Crystal record: CoPt2Pd5 (I4/mmm)

CoPt2Pd5 was modelled from CoPt2Ni5 (I4/mmm) by replacing Ni by Pd.

Method
VASP relaxed the cell in r2SCAN, with PBE PAW potentials (Co, Pd, Pt), a 500 eV cutoff, Gaussian smearing of 0.1 eV. That geometry also served for MS0 (VASP). A copy was also relaxed with PBEsol (VASP) and the machine-learned potential MACE-MPA-0.

Computing times, on virtual CPUs of a shared Intel Xeon server
Method | k-points | One run
r2SCAN (VASP) | 9×9×9 | not given
PBEsol (VASP) | 9×9×9 | not given
MS0 (VASP) | 9×9×9 | not given
MACE-MPA-0 | n/a | under 1 s on 1 CPU
PBEsol+DMFT (w2dynamics) | 10×10×10 | 11 min on 16 CPUs
One run is the wall time to compute the 8-atom cell from scratch, at fixed geometry with those k-points, plus any analysis of its bands, orbitals and charges, which differs between methods. DMFT's k-points and times are for primitive cells, which can have fewer atoms, and one run covers its bands and all the iterations of its loop.

r2SCAN tends to overstate a metal's moments. MS0 is the first meta-GGA “made simple”. The density of states is a broadened average over interpolated bands, and can be 20% or more from the value at the Fermi level itself. Bulk CoPt2Pd5 was computed with parallel spins. At its relaxed geometry under PBEsol, one antiparallel start ends about 60 meV per magnetic atom higher, and no other order was tried.

Structure
{"space_group": "I4/mmm (No. 139)", "abc_angstrom": [3.865, 3.865, 15.776], "angles": [90, 90, 90], "sites": [["Co", "2a", 0, 0, 0], ["Pd", "2b", 0, 0, 0.5], ["Pd", "8g", 0, 0.5, 0.1208], ["Pt", "4e", 0, 0, 0.2526]]}

Properties
Property | Method and value
Spin moment per atom (μB) | r2SCAN gives 0.53, PBEsol gives 0.50, MS0 gives 0.54
Volume per atom (Å³) | r2SCAN gives 14.73, PBEsol gives 14.23, MACE-MPA-0 gives 15.02
Bulk modulus (GPa) | MACE-MPA-0 gives 186
Density of states at E_F (states/eV per atom) | r2SCAN gives 1.19, PBEsol gives 1.53, MS0 gives 1.31

It has no band gap in r2SCAN, and the states at the Fermi level are mainly Pd d and Pt d. With 12×12×12 k-points in place of 9×9×9, r2SCAN gives a spin moment per atom of 0.59 μB. The force field EAM disagrees on the bulk modulus, giving 236 GPa. Dynamical mean-field theory (PBEsol+DMFT in w2dynamics; U = 7.3 eV and J = 0.88 eV on Co d; U = 5.1 eV and J = 0.7 eV on Pd d) describes the paramagnet at 600 K. Such results depend on U and J. The paramagnet is a metal whose carriers scatter off the localised d electrons of Co, so no mass enhancement is given. It has unscreened d moments of up to 1.9 μB.

Stability
At 0 K, MACE-MPA-0 finds no imaginary vibration in a supercell of 32 atoms.